Relaxed structures: Mn3Fe

Films of Mn3Fe with (100) faces were cut to different thicknesses. Each has the bulk's composition, and bare surfaces. The in-plane lattice was held at the bulk's, and all atoms relaxed.

Mn3Fe (I4/mmm), spin-polarized, relaxed in PBEsol (doubtful):
{"group": "I4/mmm", "cell": {"a": 3.489, "c": 13.79}, "sites": [["Fe", "4e", 0, 0, 0.3746], ["Mn", "4c", 0, 0.5, 0], ["Mn", "4d", 0, 0.5, 0.25], ["Mn", "4e", 0, 0, 0.1244]]}

The (100) surface of Mn3Fe (I4/mmm), 3.5 Å film, spin-polarized, relaxed in PBEsol (doubtful):
16
Lattice="13.7917 0 0 0 3.4887 0 0 0 14.7443" pbc="T T F"
Mn 6.896 0 5.2
Mn 4.773 1.744 5.596
Mn 9.019 1.744 5.596
Mn 2.874 0 6.555
Mn 10.918 0 6.555
Fe 5.352 0 7.082
Fe 8.44 0 7.082
Mn 6.896 1.744 7.269
Mn 0 0 7.475
Fe 1.544 1.744 7.662
Fe 12.248 1.744 7.662
Mn 4.022 1.744 8.189
Mn 9.77 1.744 8.189
Mn 2.123 0 9.148
Mn 11.669 0 9.148
Mn 0 1.744 9.544

The (100) surface of Mn3Fe (I4/mmm), 5.2 Å film, spin-polarized, relaxed in PBEsol (doubtful):
24
Lattice="13.7917 0 0 0 3.4887 0 0 0 16.4885" pbc="T T F"
Mn 0 0 6.51
Mn 3.307 0 6.508
Mn 10.485 0 6.508
Mn 5.241 1.744 6.515
Mn 8.551 1.744 6.515
Mn 6.896 0 6.573
Fe 1.698 1.744 6.568
Fe 12.093 1.744 6.568
Mn 1.69 0 8.244
Fe 5.139 0 8.244
Fe 8.653 0 8.244
Mn 12.101 0 8.244
Mn 0 1.744 8.244
Mn 3.428 1.744 8.244
Mn 6.896 1.744 8.244
Mn 10.363 1.744 8.244
Mn 6.896 0 9.915
Fe 1.698 1.744 9.921
Fe 12.093 1.744 9.921
Mn 0 0 9.979
Mn 3.307 0 9.98
Mn 10.485 0 9.98
Mn 5.241 1.744 9.973
Mn 8.551 1.744 9.973

The (100) surface of Mn3Fe (I4/mmm), 7.0 Å film, spin-polarized, relaxed in PBEsol (doubtful):
32
Lattice="13.7917 0 0 0 3.4887 0 0 0 18.2328" pbc="T T F"
Mn 0 0 6.052
Mn 6.896 0 6.15
Mn 4.739 1.744 6.27
Mn 9.053 1.744 6.27
Mn 2.691 0 6.65
Mn 11.1 0 6.65
Fe 1.226 1.744 7.031
Fe 12.566 1.744 7.031
Mn 6.896 1.744 7.727
Fe 4.95 0 7.807
Fe 8.842 0 7.807
Mn 3.265 1.744 8.295
Mn 10.526 1.744 8.295
Mn 1.629 0 8.747
Mn 12.163 0 8.747
Mn 0 1.744 8.982
Mn 6.896 0 9.251
Mn 5.267 1.744 9.486
Mn 8.524 1.744 9.486
Mn 3.63 0 9.938
Mn 10.161 0 9.938
Fe 1.946 1.744 10.425
Fe 11.846 1.744 10.425
Mn 0 0 10.506
Fe 5.67 0 11.202
Fe 8.122 0 11.202
Mn 4.204 1.744 11.583
Mn 9.587 1.744 11.583
Mn 2.157 0 11.963
Mn 11.635 0 11.963
Mn 0 1.744 12.083
Mn 6.896 1.744 12.181

The (100) surface of Mn3Fe (I4/mmm), 8.7 Å film, spin-polarized, relaxed in PBEsol (doubtful):
40
Lattice="13.7917 0 0 0 3.4887 0 0 0 19.9771" pbc="T T F"
Mn 6.896 0 6.398
Mn 0 0 6.516
Mn 3.294 0 6.49
Mn 10.497 0 6.49
Fe 1.718 1.744 6.59
Mn 5.207 1.744 6.561
Mn 8.584 1.744 6.561
Fe 12.074 1.744 6.59
Fe 5.161 0 8.227
Fe 8.63 0 8.227
Mn 1.704 0 8.3
Mn 12.088 0 8.3
Mn 0 1.744 8.262
Mn 3.443 1.744 8.25
Mn 6.896 1.744 8.316
Mn 10.349 1.744 8.25
Mn 0 0 9.989
Mn 3.452 0 9.989
Mn 6.896 0 9.989
Mn 10.34 0 9.989
Fe 1.726 1.744 9.989
Mn 5.18 1.744 9.989
Mn 8.611 1.744 9.989
Fe 12.066 1.744 9.989
Mn 1.704 0 11.677
Mn 12.088 0 11.677
Mn 0 1.744 11.716
Mn 3.443 1.744 11.727
Mn 6.896 1.744 11.661
Mn 10.349 1.744 11.727
Fe 5.161 0 11.751
Fe 8.63 0 11.751
Fe 1.718 1.744 13.387
Mn 5.207 1.744 13.416
Mn 8.584 1.744 13.416
Fe 12.074 1.744 13.387
Mn 0 0 13.461
Mn 3.294 0 13.487
Mn 10.497 0 13.487
Mn 6.896 0 13.579
